Relaxed structures: WTe2

In WTe2, every Te atom was replaced by S or Se. Each began in the structure of WTe2, and the atoms and the lattice relaxed within its symmetry.

WS2 (P63/mmc), relaxed in rev-vdW-DF2 (VASP):
{"group": "P6_3/mmc", "cell": {"a": 3.17, "c": 12.398}, "sites": [["S", "4f", "1/3", "2/3", 0.6227], ["W", "2c", "1/3", "2/3", 0.25]]}

WSe2 (P63/mmc), relaxed in rev-vdW-DF2 (VASP):
{"group": "P6_3/mmc", "cell": {"a": 3.302, "c": 13.095}, "sites": [["Se", "4f", "1/3", "2/3", 0.6212], ["W", "2c", "1/3", "2/3", 0.25]]}

WSe2 (P63/mmc), relaxed in vdW-DF-C09 (SIESTA):
{"group": "P6_3/mmc", "cell": {"a": 3.301, "c": 12.923}, "sites": [["Se", "4f", "1/3", "2/3", 0.6182], ["W", "2c", "1/3", "2/3", 0.25]]}
